Relaxed structures: Fe8Co5Ni3

The amount of Ru in Fe8Co5Ni3 was varied, by putting it in place of one Fe atom (site 8 of 8) in cells of 32 and 16 atoms. In each cell the atoms and the lattice relaxed.

Fe8Co5Ni3 (P4mm), spin-polarized, relaxed in PBEsol:
{"group": "P4mm", "cell": {"a": 2.834, "c": 21.923}, "sites": [["Co", "1b", 0.5, 0.5, 0.0627], ["Co", "1b", 0.5, 0.5, 0.3115], ["Co", "1b", 0.5, 0.5, 0.4379], ["Co", "1b", 0.5, 0.5, 0.5642], ["Co", "1b", 0.5, 0.5, 0.9362], ["Fe", "1a", 0, 0, 0.1245], ["Fe", "1a", 0, 0, 0.2499], ["Fe", "1a", 0, 0, 0.3749], ["Fe", "1a", 0, 0, 0.5009], ["Fe", "1a", 0, 0, 0.626], ["Fe", "1a", 0, 0, 0.7501], ["Fe", "1a", 0, 0, 0.8743], ["Fe", "1a", 0, 0, 0.9994], ["Ni", "1b", 0.5, 0.5, 0.1872], ["Ni", "1b", 0.5, 0.5, 0.6885], ["Ni", "1b", 0.5, 0.5, 0.8118]]}

Fe8Co5Ni3 (P4mm), spin-polarized, relaxed in HSE06:
{"group": "P4mm", "cell": {"a": 2.896, "c": 22.723}, "sites": [["Co", "1b", 0.5, 0.5, 0.0628], ["Co", "1b", 0.5, 0.5, 0.3118], ["Co", "1b", 0.5, 0.5, 0.4378], ["Co", "1b", 0.5, 0.5, 0.564], ["Co", "1b", 0.5, 0.5, 0.9362], ["Fe", "1a", 0, 0, 0.1244], ["Fe", "1a", 0, 0, 0.2503], ["Fe", "1a", 0, 0, 0.3753], ["Fe", "1a", 0, 0, 0.5002], ["Fe", "1a", 0, 0, 0.6251], ["Fe", "1a", 0, 0, 0.75], ["Fe", "1a", 0, 0, 0.8749], ["Fe", "1a", 0, 0, 0.9997], ["Ni", "1b", 0.5, 0.5, 0.1874], ["Ni", "1b", 0.5, 0.5, 0.6887], ["Ni", "1b", 0.5, 0.5, 0.8113]]}

Ru substituting for Fe (site 8 of 8) in Fe8Co5Ni3 (P4mm), 6.25% Ru, spin-polarized, relaxed in r2SCAN:
32
Lattice="-2.8591 2.8591 0 -2.8591 -2.8591 0 2.8591 0 22.5749" pbc="T T T"
Fe 0 0 0.047
Fe -2.859 0 0.063
Co -1.43 -1.43 1.487
Co -1.43 1.43 1.487
Fe -2.859 0 2.861
Fe 0 0 2.858
Ni -1.43 -1.43 4.267
Ni -1.43 1.43 4.267
Fe -2.859 0 5.667
Fe 0 0 5.668
Co -1.43 -1.43 7.047
Co -1.43 1.43 7.047
Fe -2.859 0 8.467
Fe 0 0 8.468
Co -1.43 -1.43 9.871
Co -1.43 1.43 9.871
Fe -2.859 0 11.276
Fe 0 0 11.276
Co -1.43 -1.43 12.696
Co -1.43 1.43 12.696
Fe -2.859 0 14.076
Fe 0 0 14.075
Ni -1.43 -1.43 15.476
Ni -1.43 1.43 15.476
Fe -2.859 0 16.878
Fe 0 0 16.879
Ni -1.43 -1.43 18.192
Ni -1.43 1.43 18.192
Fe -2.859 0 19.766
Ru 0 0 19.753
Co -1.43 -1.43 21.235
Co -1.43 1.43 21.235

Ru substituting for Fe (site 8 of 8) in Fe8Co5Ni3 (P4mm), 6.25% Ru, spin-polarized, relaxed in PBEsol:
32
Lattice="-2.8177 2.8177 0 -2.8177 -2.8177 0 2.8177 0 22.3729" pbc="T T T"
Fe -2.818 0 0.085
Fe 0 0 0.082
Co -1.409 -1.409 1.489
Co -1.409 1.409 1.489
Fe -2.818 0 2.844
Fe 0 0 2.852
Ni -1.409 -1.409 4.237
Ni -1.409 1.409 4.237
Fe -2.818 0 5.623
Fe 0 0 5.626
Co -1.409 -1.409 6.987
Co -1.409 1.409 6.987
Fe -2.818 0 8.382
Fe 0 0 8.382
Co -1.409 -1.409 9.773
Co -1.409 1.409 9.773
Fe -2.818 0 11.163
Fe 0 0 11.164
Co -1.409 -1.409 12.557
Co -1.409 1.409 12.557
Fe -2.818 0 13.919
Fe 0 0 13.925
Ni -1.409 -1.409 15.309
Ni -1.409 1.409 15.309
Fe -2.818 0 16.696
Fe 0 0 16.709
Ni -1.409 -1.409 18.02
Ni -1.409 1.409 18.02
Fe -2.818 0 19.602
Ru 0 0 19.586
Co -1.409 -1.409 21.105
Co -1.409 1.409 21.105

Ru substituting for Fe (site 8 of 8) in Fe8Co5Ni3 (P4mm), 12.5% Ru, spin-polarized, relaxed in r2SCAN:
16
Lattice="2.8466 0 0 0 2.8466 0 0 0 22.9381" pbc="T T T"
Fe 0 0 0.134
Co 1.423 1.423 1.578
Fe 0 0 2.955
Ni 1.423 1.423 4.371
Fe 0 0 5.785
Co 1.423 1.423 7.172
Fe 0 0 8.6
Co 1.423 1.423 10.011
Fe 0 0 11.423
Co 1.423 1.423 12.851
Fe 0 0 14.237
Ni 1.423 1.423 15.648
Fe 0 0 17.076
Ni 1.423 1.423 18.4
Ru 0 0 20.104
Co 1.423 1.423 21.689

Ru substituting for Fe (site 8 of 8) in Fe8Co5Ni3 (P4mm), 12.5% Ru, spin-polarized, relaxed in PBEsol:
16
Lattice="2.827 0 0 0 2.827 0 0 0 22.2329" pbc="T T T"
Fe 0 0 0.082
Co 1.413 1.413 1.485
Fe 0 0 2.828
Ni 1.413 1.413 4.215
Fe 0 0 5.588
Co 1.413 1.413 6.945
Fe 0 0 8.334
Co 1.413 1.413 9.72
Fe 0 0 11.104
Co 1.413 1.413 12.491
Fe 0 0 13.851
Ni 1.413 1.413 15.227
Fe 0 0 16.597
Ni 1.413 1.413 17.852
Ru 0 0 19.426
Co 1.413 1.413 21.001

Ru substituting for Fe (site 8 of 8) in Fe8Co5Ni3 (P4mm), 12.5% Ru, spin-polarized, relaxed in HSE06:
16
Lattice="2.8848 0 0 0 2.8848 0 0 0 23.1546" pbc="T T T"
Fe 0 0 0.105
Co 1.442 1.442 1.558
Fe 0 0 2.962
Ni 1.442 1.442 4.399
Fe 0 0 5.839
Co 1.442 1.442 7.238
Fe 0 0 8.689
Co 1.442 1.442 10.115
Fe 0 0 11.539
Co 1.442 1.442 12.991
Fe 0 0 14.39
Ni 1.442 1.442 15.828
Fe 0 0 17.267
Ni 1.442 1.442 18.609
Ru 0 0 20.308
Co 1.442 1.442 21.823
